Relaxed structures: Sn3S

In Sn3S, every S atom was replaced by O or Te. Each began in the structure of Sn3S, and the atoms and the lattice relaxed within its symmetry.

Sn3S (Pmm2), unstable to distortion according to a learned potential, relaxed in PBEsol+D3(BJ) (VASP):
{"group": "Pmm2", "cell": {"a": 4.224, "b": 5.729, "c": 4.106}, "sites": [["S", "1d", 0.5, 0.5, 0.5365], ["Sn", "1a", 0, 0, 0.9816], ["Sn", "1b", 0, 0.5, 0.1396], ["Sn", "1c", 0.5, 0, 0.499]]}

Sn3S (Pmm2), unstable to distortion according to a learned potential, relaxed in r2SCAN+rVV10 (VASP):
{"group": "Pmm2", "cell": {"a": 4.226, "b": 5.842, "c": 4.307}, "sites": [["S", "1d", 0.5, 0.5, 0.5067], ["Sn", "1a", 0, 0, 0.9988], ["Sn", "1b", 0, 0.5, 0.1321], ["Sn", "1c", 0.5, 0, 0.519]]}

Sn3S (Pmm2), unstable to distortion according to a learned potential, relaxed in rMS-RPBEl (VASP):
{"group": "Pmm2", "cell": {"a": 4.264, "b": 5.88, "c": 4.358}, "sites": [["S", "1d", 0.5, 0.5, 0.5059], ["Sn", "1a", 0, 0, 0.9967], ["Sn", "1b", 0, 0.5, 0.1385], ["Sn", "1c", 0.5, 0, 0.5154]]}

Sn3S (Pmm2), unstable to distortion according to a learned potential, relaxed in LDA (SIESTA):
{"group": "Pmm2", "cell": {"a": 4.194, "b": 5.826, "c": 4.21}, "sites": [["S", "1d", 0.5, 0.5, 0.5223], ["Sn", "1a", 0, 0, 0.9979], ["Sn", "1b", 0, 0.5, 0.1213], ["Sn", "1c", 0.5, 0, 0.5151]]}

Sn3O (P4/mmm), unstable to distortion according to a learned potential, relaxed in r2SCAN (VASP):
{"group": "P4/mmm", "cell": {"a": 4.691, "c": 4.115}, "sites": [["O", "1c", 0.5, 0.5, 0], ["Sn", "1b", 0, 0, 0.5], ["Sn", "2f", 0, 0.5, 0]]}

Sn3O (P4/mmm), unstable to distortion according to a learned potential, relaxed in PBEsol (GPAW):
{"group": "P4/mmm", "cell": {"a": 4.667, "c": 4.081}, "sites": [["O", "1c", 0.5, 0.5, 0], ["Sn", "1b", 0, 0, 0.5], ["Sn", "2f", 0, 0.5, 0]]}

Sn3Te (P4/mmm), relaxed in r2SCAN (VASP):
{"group": "P4/mmm", "cell": {"a": 4.379, "c": 6.26}, "sites": [["Sn", "1a", 0, 0, 0], ["Sn", "1b", 0, 0, 0.5], ["Sn", "1c", 0.5, 0.5, 0], ["Te", "1d", 0.5, 0.5, 0.5]]}

Sn3Te (P4/mmm), relaxed in PBEsol+D3(BJ) (VASP):
{"group": "P4/mmm", "cell": {"a": 4.274, "c": 6.114}, "sites": [["Sn", "1a", 0, 0, 0], ["Sn", "1b", 0, 0, 0.5], ["Sn", "1c", 0.5, 0.5, 0], ["Te", "1d", 0.5, 0.5, 0.5]]}

Sn3Te (P4/mmm), relaxed in r2SCAN+rVV10 (VASP):
{"group": "P4/mmm", "cell": {"a": 4.358, "c": 6.228}, "sites": [["Sn", "1a", 0, 0, 0], ["Sn", "1b", 0, 0, 0.5], ["Sn", "1c", 0.5, 0.5, 0], ["Te", "1d", 0.5, 0.5, 0.5]]}

Sn3Te (P4/mmm), relaxed in rMS-RPBEl (VASP):
{"group": "P4/mmm", "cell": {"a": 4.371, "c": 6.263}, "sites": [["Sn", "1a", 0, 0, 0], ["Sn", "1b", 0, 0, 0.5], ["Sn", "1c", 0.5, 0.5, 0], ["Te", "1d", 0.5, 0.5, 0.5]]}

Sn3Te (P4/mmm), relaxed in LDA (SIESTA):
{"group": "P4/mmm", "cell": {"a": 4.322, "c": 6.183}, "sites": [["Sn", "1a", 0, 0, 0], ["Sn", "1b", 0, 0, 0.5], ["Sn", "1c", 0.5, 0.5, 0], ["Te", "1d", 0.5, 0.5, 0.5]]}
